YPd2AgGa2 (P-3m1)

This crystal was modelled from YPd2ZnGa2 (P-3m1) by replacing Zn by Ag.

Method
The geometry is from r2SCAN (our DFT code, 500 eV cutoff) under symmetry constraints. Values from PBEsol (our DFT code) follow a separate relaxation.

Computing times, on virtual CPUs of a shared AMD EPYC server
Method | k-points | One run
r2SCAN (our DFT code) | 11×11×6 | 67 s on 1 CPU
PBEsol (our DFT code) | 11×11×6 | 35 s on 1 CPU
r2SCAN+SOC (our DFT code) | 11×11×6 | 63 s on 2 CPUs
r2SCAN-L (VASP) | 11×11×6 | not given
HSE06 (our DFT code) | 9×9×5 | 56 s on 6 CPUs
PBEsol+DMFT (w2dynamics) | 10×10×6 | not given
One run is the wall time to compute the 6-atom cell from scratch, at fixed geometry with those k-points, plus any analysis of its bands, orbitals and charges, which differs between methods. DMFT's k-points and times are for primitive cells, which can have fewer atoms, and one run covers its bands and all the iterations of its loop.

A machine-learned potential finds that this structure, once disturbed, distorts and gains at least 6 meV per atom. The plasma energy is the unscreened one, from the bands' slopes on the Fermi surface, which was sampled on a fine grid of its own, and not on the k-mesh. It is not the plasmon's energy, which is shifted by transitions between bands. Among metals that have been measured, Drude fits to optical data mostly come within 10% of such values for simple and noble metals. They are up to about 40% lower for transition metals and their compounds, and lower still for strongly correlated ones. The mean over directions is a root mean square. The product ρλ of resistivity and mean free path follows from the Fermi surface alone, which was sampled on a fine grid of its own, and not on the k-mesh. It assumes one mean free path λ for all electrons, and gives neither ρ nor λ by itself. The smaller it is, the less resistivity a thin film's or wire's surfaces add. As a guide to real films it is rough: among metals that have been measured, fits to resistivity against thickness match it for some, and are larger for most, at times tenfold. The mean over directions is a harmonic one.

Structure
The crystal is trigonal (P-3m1). Its primitive cell in extended XYZ format, in Å:
6
Lattice="4.3902 0 0 -2.1951 3.802 0 0 0 6.4337" pbc="T T T"
Ag 0 0 3.217
Ga 0 2.535 4.561
Ga 2.195 1.267 1.873
Y 0 0 0
Pd 0 2.535 1.863
Pd 2.195 1.267 4.571

Properties
Method | Formation energy (eV/atom) | Volume per atom (Å³) | Drude plasma energy (mean over directions), in eV | Resistivity times mean free path, ρλ (mean over directions), in 10⁻¹⁶ Ω m²
r2SCAN | −0.670 | 17.90 | 6.09 | 10.8
PBEsol | −0.668 | 17.41 | 6.02 | 10.5

It has no band gap in r2SCAN. It has none in HSE06 either. Dynamical mean-field theory (PBEsol+DMFT in w2dynamics; U = 5.1 eV and J = 0.7 eV on Pd d) describes the paramagnet at 600 K. Such results depend on U and J. The paramagnet is a Fermi liquid. It has a mass enhancement of 1.0 and no large unscreened d moment.

Stability
At 0 K, PBEsol finds no imaginary vibration at the zone centre, though the machine-learned potential PET-OMat-S finds it unstable, with imaginary vibration in a supercell of 48 atoms (down to 32i cm⁻¹).